Computed properties of KGeO (I4/mmm)

KGeO was modelled from RbCO (I4/mmm) by replacing C by Ge, then replacing Rb by K.

How was it computed?
Structure relaxed by r2SCAN in the program VASP. Also run on that structure: the hybrid HSE06 (VASP). Relaxed separately: PBEsol (VASP) and the machine-learned potential MACE-MPA-0.

Computing times, on virtual CPUs of a shared Intel Xeon server
Method | k-points | One run
r2SCAN (VASP) | 10×10×10 | 4.3 min on 2 CPUs
PBEsol (VASP) | 10×10×10 | 3.7 min on 1 CPU
MVS (VASP) | 10×10×10 | 3.8 min on 2 CPUs
HSE06 (VASP) | 8×8×8 | 23 min on 16 CPUs
MACE-MPA-0 | n/a | under 1 s on 1 CPU
One run is the wall time to compute the 6-atom cell from scratch, at fixed geometry with those k-points, plus any analysis of its bands, orbitals and charges, which differs between methods. HSE06 (VASP) takes its exact exchange from every second k-point along each axis.

A machine-learned potential finds that this structure, once disturbed, distorts and gains at least 146 meV per atom. HSE06 tends to make a metal's bands too wide and its moments too large, so a GGA is often nearer to measurement. The density of states is a broadened average over interpolated bands, and can be 20% or more from the value at the Fermi level itself.

Where are the atoms?
Tetragonal, I4/mmm (No. 139), with a = 3.722 Å, c = 19.561 Å
Ge 4e (0, 0, 0.4236)
O 4e (0, 0, 0.3330)
K 4e (0, 0, 0.1903)

What does the calculation predict?
Property | Method and value
Formation energy (eV/atom) | r2SCAN gives −0.978, PBEsol gives −0.940, MACE-MPA-0 gives −0.998
Volume per atom (Å³) | r2SCAN gives 22.58, PBEsol gives 22.03, MACE-MPA-0 gives 23.16
Density of states at E_F (states/eV per atom) | r2SCAN gives 0.31, HSE06 gives 0.21, PBEsol gives 0.31

It has no band gap in r2SCAN, and the states at the Fermi level are mainly Ge p. It has none in HSE06 either.

What is known of its stability?
At 0 K, MACE-MPA-0 finds a vibration that is very soft or unstable.